Relaxed structures: AgSn2

Films of AgSn2 with (110) faces were cut to different thicknesses. Each has the bulk's composition, and bare surfaces. The in-plane lattice was held at the bulk's, and all atoms relaxed.

AgSn2 (I4/mmm), relaxed in PBEsol (GPAW):
{"group": "I4/mmm", "cell": {"a": 3.215, "c": 13.222}, "sites": [["Ag", "2a", 0, 0, 0], ["Sn", "4e", 0, 0, 0.3507]]}

The (110) surface of AgSn2 (I4/mmm), 4.6 Å film, relaxed in PBEsol (GPAW):
6
Lattice="6.9894 0.014 0 -1.489 4.2985 0 0 0 15.2751" pbc="T T F"
Sn 2.072 0.718 6.457
Sn 3.428 3.595 6.457
Ag -0.745 2.149 6.896
Ag 0 0 8.379
Sn 4.173 1.445 8.818
Sn 1.328 2.867 8.818

The (110) surface of AgSn2 (I4/mmm), 6.8 Å film, relaxed in PBEsol (GPAW):
9
Lattice="6.9894 0.014 0 -1.489 4.2985 0 0 0 17.5502" pbc="T T F"
Sn 1.594 0.552 6.365
Sn 3.906 3.76 6.365
Ag -0.745 2.149 6.935
Ag 0 0 8.775
Sn 4.135 1.432 8.775
Sn 1.365 2.88 8.775
Ag -0.745 2.149 10.615
Sn 1.594 0.552 11.186
Sn 3.906 3.76 11.186

The (110) surface of AgSn2 (I4/mmm), 9.1 Å film, relaxed in PBEsol (GPAW):
12
Lattice="6.9894 0.014 0 -1.489 4.2985 0 0 0 19.8253" pbc="T T F"
Sn 1.594 0.552 6.444
Sn 3.906 3.76 6.444
Ag -0.745 2.149 6.7
Sn 4.266 1.478 8.678
Sn 1.234 2.835 8.678
Ag 0 0 8.954
Ag -0.745 2.149 10.871
Sn 1.979 0.685 11.147
Sn 3.522 3.627 11.147
Ag 0 0 13.126
Sn 4.651 1.611 13.381
Sn 0.85 2.701 13.381

The (110) surface of AgSn2 (I4/mmm), 11.4 Å film, relaxed in PBEsol (GPAW):
15
Lattice="6.9894 0.014 0 -1.489 4.2985 0 0 0 22.1004" pbc="T T F"
Sn 1.59 0.551 6.407
Sn 3.911 3.762 6.407
Ag -0.745 2.149 6.784
Sn 4.23 1.465 8.71
Sn 1.27 2.847 8.71
Ag 0 0 8.847
Sn 1.825 0.632 11.05
Ag -0.745 2.149 11.05
Sn 3.675 3.68 11.05
Ag 0 0 13.253
Sn 4.23 1.465 13.391
Sn 1.27 2.847 13.391
Ag -0.745 2.149 15.316
Sn 1.59 0.551 15.693
Sn 3.911 3.762 15.693
